Relaxed structures: Ti3GeC

Films of Ti3GeC with (110) faces were cut to different thicknesses. Each has the bulk's composition, and bare surfaces. Indices refer to the conventional cell of the ordered crystal (Cmcm). The in-plane lattice was held at the bulk's, and all atoms relaxed.

Ti3GeC (Cmcm), relaxed in PBEsol:
{"group": "Cmcm", "cell": {"a": 3.157, "b": 10.42, "c": 8.23}, "sites": [["C", "4a", 0, 0, 0], ["Ge", "4c", 0, 0.2508, 0.25], ["Ti", "4c", 0, 0.0455, 0.75], ["Ti", "8f", 0, 0.3715, 0.5446]]}

Ti3GeC (Cmcm), relaxed in r2SCAN+SOC:
{"group": "Cmcm", "cell": {"a": 3.191, "b": 10.511, "c": 8.257}, "sites": [["C", "4a", 0, 0, 0], ["Ge", "4c", 0, 0.2515, 0.25], ["Ti", "4c", 0, 0.0468, 0.75], ["Ti", "8f", 0, 0.3718, 0.5457]]}

The (110) surface of Ti3GeC (Cmcm), 6.0 Å film, relaxed in r2SCAN:
20
Lattice="8.2582 0 0 0 5.4913 0 0 0 18.2666" pbc="T T F"
Ti 4.439 4.755 6.628
Ti 7.949 4.755 6.628
Ge 2.065 3.591 6.692
C 0.015 0.89 7.63
C 4.114 0.89 7.63
Ti 6.194 1.301 7.575
Ti 2.065 0.466 7.928
Ge 6.194 3.832 8.218
Ti 0.415 2.717 8.623
Ti 3.714 2.717 8.623
Ti 4.544 0.057 9.644
Ti 7.844 0.057 9.644
Ge 2.065 4.433 10.049
Ti 6.194 2.308 10.339
C 4.144 1.884 10.636
C 8.244 1.884 10.636
Ti 2.065 1.473 10.692
Ti 0.31 3.511 11.639
Ti 3.82 3.511 11.639
Ge 6.194 4.674 11.574

The (110) surface of Ti3GeC (Cmcm), 6.0 Å film, relaxed in PBEsol:
20
Lattice="8.2306 0 0 0 5.4437 0 0 0 18.2666" pbc="T T F"
Ge 2.058 3.527 6.749
Ti 4.421 4.688 6.659
Ti 7.925 4.688 6.659
C 0.013 0.89 7.63
C 4.103 0.89 7.63
Ti 6.173 1.297 7.588
Ti 2.058 0.485 7.917
Ge 6.173 3.813 8.251
Ti 0.399 2.694 8.639
Ti 3.716 2.694 8.639
Ti 4.515 0.056 9.628
Ti 7.831 0.056 9.628
Ge 2.058 4.381 10.016
Ti 6.173 2.265 10.349
C 4.128 1.86 10.637
C 8.218 1.86 10.637
Ti 2.058 1.453 10.679
Ge 6.173 4.667 11.517
Ti 0.306 3.505 11.608
Ti 3.81 3.505 11.608

The (110) surface of Ti3GeC (Cmcm), 9.1 Å film, relaxed in r2SCAN:
30
Lattice="8.2582 0 0 0 5.4913 0 0 0 21.2887" pbc="T T F"
Ti 4.465 4.724 6.62
Ti 7.922 4.724 6.62
Ge 2.065 3.556 6.713
Ti 6.194 1.303 7.528
C 0.003 0.888 7.59
C 4.126 0.888 7.59
Ti 2.065 0.487 7.814
Ge 6.194 3.804 8.252
Ti 0.404 2.686 8.674
Ti 3.725 2.686 8.674
Ti 4.516 0.083 9.559
Ti 7.872 0.083 9.559
Ge 2.065 4.384 9.873
Ti 6.194 2.324 10.47
C 0 1.849 10.644
C 4.129 1.849 10.644
Ti 2.065 1.374 10.818
Ge 6.194 4.806 11.415
Ti 0.387 3.616 11.73
Ti 3.743 3.616 11.73
Ti 4.534 1.013 12.615
Ti 7.854 1.013 12.615
Ge 2.065 5.386 13.037
Ti 6.194 3.211 13.474
C 4.133 2.811 13.699
C 8.255 2.811 13.699
Ti 2.065 2.395 13.761
Ge 6.194 0.142 14.575
Ti 0.336 4.466 14.669
Ti 3.793 4.466 14.669

The (110) surface of Ti3GeC (Cmcm), 9.1 Å film, relaxed in PBEsol:
30
Lattice="8.2306 0 0 0 5.4437 0 0 0 21.2887" pbc="T T F"
Ti 4.438 4.66 6.668
Ti 7.908 4.66 6.668
Ge 2.058 3.493 6.79
C 0.006 0.892 7.6
C 4.109 0.892 7.6
Ti 6.173 1.286 7.567
Ti 2.058 0.499 7.832
Ge 6.173 3.787 8.294
Ti 0.387 2.665 8.7
Ti 3.728 2.665 8.7
Ti 4.492 0.081 9.563
Ti 7.854 0.081 9.563
Ge 2.058 4.339 9.884
Ti 6.173 2.291 10.485
C 0 1.833 10.644
C 4.115 1.833 10.644
Ti 2.058 1.376 10.804
Ge 6.173 4.771 11.405
Ti 0.377 3.586 11.726
Ti 3.738 3.586 11.726
Ti 4.503 1.002 12.589
Ti 7.843 1.002 12.589
Ge 2.058 5.323 12.995
Ti 6.173 3.168 13.457
Ti 2.058 2.38 13.722
C 4.121 2.774 13.689
C 8.225 2.774 13.689
Ge 6.173 0.174 14.499
Ti 0.322 4.45 14.621
Ti 3.793 4.45 14.621

The (110) surface of Ti3GeC (Cmcm), 12.1 Å film, relaxed in r2SCAN:
40
Lattice="8.2582 0 0 0 5.4913 0 0 0 24.3109" pbc="T T F"
Ti 4.465 4.716 6.608
Ti 7.922 4.716 6.608
Ge 2.065 3.545 6.708
Ti 6.194 1.295 7.498
C 0.006 0.881 7.572
C 4.123 0.881 7.572
Ti 2.065 0.478 7.818
Ge 6.194 3.8 8.241
Ti 0.39 2.68 8.64
Ti 3.739 2.68 8.64
Ti 4.516 0.073 9.539
Ti 7.871 0.073 9.539
Ge 2.065 4.341 9.879
Ti 6.194 2.322 10.442
C 4.133 1.85 10.621
C 8.255 1.85 10.621
Ti 2.065 1.376 10.74
Ge 6.194 4.79 11.412
Ti 0.374 3.599 11.762
Ti 3.755 3.599 11.762
Ti 4.503 1.024 12.549
Ti 7.884 1.024 12.549
Ge 2.065 5.324 12.899
Ti 6.194 3.247 13.571
C 0.003 2.773 13.69
C 4.126 2.773 13.69
Ti 2.065 2.302 13.869
Ge 6.194 0.282 14.432
Ti 0.387 4.55 14.772
Ti 3.742 4.55 14.772
Ti 4.519 1.943 15.671
Ti 7.868 1.943 15.671
Ge 2.065 0.824 16.069
Ti 6.194 4.145 16.493
C 4.135 3.743 16.739
C 8.253 3.743 16.739
Ti 2.065 3.328 16.813
Ge 6.194 1.078 17.603
Ti 0.336 5.399 17.703
Ti 3.793 5.399 17.703

The (110) surface of Ti3GeC (Cmcm), 12.1 Å film, relaxed in PBEsol:
40
Lattice="8.2306 0 0 0 5.4437 0 0 0 24.3109" pbc="T T F"
Ti 4.442 4.654 6.675
Ti 7.904 4.654 6.675
Ge 2.058 3.487 6.807
Ti 6.173 1.286 7.549
C 0.005 0.886 7.602
C 4.11 0.886 7.602
Ti 2.058 0.498 7.844
Ge 6.173 3.784 8.305
Ti 0.371 2.661 8.688
Ti 3.744 2.661 8.688
Ti 4.494 0.074 9.562
Ti 7.851 0.074 9.562
Ge 2.058 4.304 9.899
Ti 6.173 2.286 10.476
C 4.117 1.835 10.637
C 8.228 1.835 10.637
Ti 2.058 1.372 10.751
Ge 6.173 4.756 11.42
Ti 0.365 3.571 11.766
Ti 3.75 3.571 11.766
Ti 4.481 1.012 12.545
Ti 7.865 1.012 12.545
Ge 2.058 5.271 12.891
Ti 6.173 3.211 13.56
C 0.002 2.748 13.674
C 4.113 2.748 13.674
Ti 2.058 2.297 13.835
Ge 6.173 0.279 14.412
Ti 0.379 4.509 14.748
Ti 3.736 4.509 14.748
Ti 4.487 1.922 15.623
Ti 7.859 1.922 15.623
Ge 2.058 0.799 16.006
Ti 6.173 4.085 16.466
C 4.12 3.697 16.709
C 8.226 3.697 16.709
Ti 2.058 3.297 16.762
Ge 6.173 1.096 17.504
Ti 0.326 5.373 17.635
Ti 3.789 5.373 17.635

The (110) surface of Ti3GeC (Cmcm), 12.1 Å film, relaxed in r2SCAN+SOC:
40
Lattice="8.2585 0 0 0 5.4926 0 0 0 24.3109" pbc="T T F"
Ti 4.465 4.718 6.609
Ti 7.922 4.718 6.609
Ge 2.065 3.549 6.709
Ti 6.194 1.297 7.499
C 0.005 0.882 7.572
C 4.124 0.882 7.572
Ti 2.065 0.481 7.818
Ge 6.194 3.801 8.242
Ti 0.391 2.681 8.641
Ti 3.739 2.681 8.641
Ti 4.517 0.074 9.539
Ti 7.871 0.074 9.539
Ge 2.065 4.344 9.878
Ti 6.194 2.322 10.443
C 4.133 1.851 10.622
C 8.255 1.851 10.622
Ti 2.065 1.377 10.74
Ge 6.194 4.791 11.413
Ti 0.374 3.6 11.762
Ti 3.755 3.6 11.762
Ti 4.504 1.024 12.549
Ti 7.884 1.024 12.549
Ge 2.065 5.326 12.898
Ti 6.194 3.247 13.571
C 0.003 2.773 13.689
C 4.126 2.773 13.689
Ti 2.065 2.302 13.868
Ge 6.194 0.281 14.433
Ti 0.388 4.55 14.772
Ti 3.742 4.55 14.772
Ti 4.52 1.943 15.67
Ti 7.868 1.943 15.67
Ge 2.065 0.823 16.069
Ti 6.194 4.144 16.493
C 4.135 3.742 16.739
C 8.253 3.742 16.739
Ti 2.065 3.327 16.812
Ge 6.194 1.076 17.602
Ti 0.336 5.399 17.702
Ti 3.793 5.399 17.702
